Relaxed structures: Mg2Cd3S4Te

In Mg2Cd3S4Te, every Mg atom was replaced by Be or Hg. Each began in the structure of Mg2Cd3S4Te, and the atoms and the lattice relaxed within its symmetry.

Mg2Cd3S4Te (R3m), relaxed in r2SCAN (VASP):
{"group": "R3m", "cell": {"a": 4.202, "c": 51.616}, "sites": [["Cd", "3a", 0, 0, 0.1989], ["Cd", "3a", 0, 0, 0.4016], ["Cd", "3a", 0, 0, 0.8001], ["Mg", "3a", 0, 0, 0.005], ["Mg", "3a", 0, 0, 0.5948], ["S", "3a", 0, 0, 0.0522], ["S", "3a", 0, 0, 0.2484], ["S", "3a", 0, 0, 0.4509], ["S", "3a", 0, 0, 0.8495], ["Te", "3a", 0, 0, 0.6487]]}

Mg2Cd3S4Te (R3m), relaxed in PBEsol (VASP):
{"group": "R3m", "cell": {"a": 4.173, "c": 51.346}, "sites": [["Cd", "3a", 0, 0, 0.1999], ["Cd", "3a", 0, 0, 0.5981], ["Cd", "3a", 0, 0, 0.8014], ["Mg", "3a", 0, 0, 0.4056], ["Mg", "3a", 0, 0, 0.9947], ["S", "3a", 0, 0, 0.1506], ["S", "3a", 0, 0, 0.5489], ["S", "3a", 0, 0, 0.7521], ["S", "3a", 0, 0, 0.9472], ["Te", "3a", 0, 0, 0.3516]]}

Be2Cd3S4Te (R3m), unstable to distortion according to a learned potential, relaxed in r2SCAN (VASP):
{"group": "R3m", "cell": {"a": 3.977, "c": 49.631}, "sites": [["Be", "3a", 0, 0, 0.0006], ["Be", "3a", 0, 0, 0.6011], ["Cd", "3a", 0, 0, 0.2053], ["Cd", "3a", 0, 0, 0.396], ["Cd", "3a", 0, 0, 0.8006], ["S", "3a", 0, 0, 0.0423], ["S", "3a", 0, 0, 0.2563], ["S", "3a", 0, 0, 0.4466], ["S", "3a", 0, 0, 0.8512], ["Te", "3a", 0, 0, 0.65]]}

Be2Cd3S4Te (R3m), unstable to distortion according to a learned potential, relaxed in PBEsol (VASP):
{"group": "R3m", "cell": {"a": 3.945, "c": 49.188}, "sites": [["Be", "3a", 0, 0, 0.3992], ["Be", "3a", 0, 0, 0.9995], ["Cd", "3a", 0, 0, 0.1994], ["Cd", "3a", 0, 0, 0.604], ["Cd", "3a", 0, 0, 0.7946], ["S", "3a", 0, 0, 0.1487], ["S", "3a", 0, 0, 0.5533], ["S", "3a", 0, 0, 0.7435], ["S", "3a", 0, 0, 0.9576], ["Te", "3a", 0, 0, 0.35]]}

Hg2Cd3S4Te (R3m), relaxed in r2SCAN (VASP):
{"group": "R3m", "cell": {"a": 4.263, "c": 52.335}, "sites": [["Cd", "3a", 0, 0, 0.1967], ["Cd", "3a", 0, 0, 0.4029], ["Cd", "3a", 0, 0, 0.8], ["Hg", "3a", 0, 0, 0.0064], ["Hg", "3a", 0, 0, 0.5944], ["S", "3a", 0, 0, 0.055], ["S", "3a", 0, 0, 0.2455], ["S", "3a", 0, 0, 0.4517], ["S", "3a", 0, 0, 0.8487], ["Te", "3a", 0, 0, 0.6486]]}

Hg2Cd3S4Te (R3m), relaxed in PBEsol (VASP):
{"group": "R3m", "cell": {"a": 4.224, "c": 51.921}, "sites": [["Cd", "3a", 0, 0, 0.1967], ["Cd", "3a", 0, 0, 0.403], ["Cd", "3a", 0, 0, 0.8], ["Hg", "3a", 0, 0, 0.0065], ["Hg", "3a", 0, 0, 0.5944], ["S", "3a", 0, 0, 0.0549], ["S", "3a", 0, 0, 0.2456], ["S", "3a", 0, 0, 0.4518], ["S", "3a", 0, 0, 0.8487], ["Te", "3a", 0, 0, 0.6485]]}
